Crystal record: BeSn2HgSe4 (P2/m)

This crystal was modelled from MgSn2HgSe4 (P2/m) by replacing Mg by Be.

The geometry is from PBEsol (VASP, 450 eV cutoff) under symmetry constraints. Single-point runs followed with the hybrid HSE06 (VASP). Values from the machine-learned potential PET-OMat-S follow a separate relaxation.

Computing times, on virtual CPUs of a shared Intel Xeon server
Method | k-points | One run
PBEsol (VASP) | 6×10×6 | 4.9 min on 1 CPU
r2SCAN (VASP) | 6×10×6 | 5.3 min on 4 CPUs
HSE06 (VASP) | 6×8×6 | 38 min on 16 CPUs
PET-OMat-S | n/a | under 1 s on 1 CPU
One run is the wall time to compute the 8-atom cell from scratch, at fixed geometry with those k-points, plus any analysis of its bands, orbitals and charges, which differs between methods. HSE06 (VASP) takes its exact exchange from every second k-point along each axis.

A machine-learned potential finds that this structure, once disturbed, distorts and gains at least 118 meV per atom. HSE06 tends to make a metal's bands too wide and its moments too large, so a GGA is often nearer to measurement. The density of states is a broadened average over interpolated bands, and can be 20% or more from the value at the Fermi level itself.

Formation energy (eV/atom): PBEsol gives −0.249, PET-OMat-S gives −0.220
Volume per atom (Å³): PBEsol gives 22.43, PET-OMat-S gives 24.16
Density of states at E_F (states/eV per atom): PBEsol gives 0.25, HSE06 gives 0.14

It has no band gap in PBEsol. It has none in HSE06 either.

At 0 K, PET-OMat-S finds it unstable, with imaginary vibration at the zone centre (down to 272i cm⁻¹).

Monoclinic, P2/m (No. 10), with a = 6.708 Å, b = 4.027 Å, c = 7.009 Å, β = 108.6°
Be 1a (0, 0, 0)
Se 2m (0.778, 0, 0.221), 2n (0.219, 1/2, 0.220)
Sn 1e (1/2, 1/2, 0), 1g (1/2, 0, 1/2)
Hg 1f (0, 1/2, 1/2)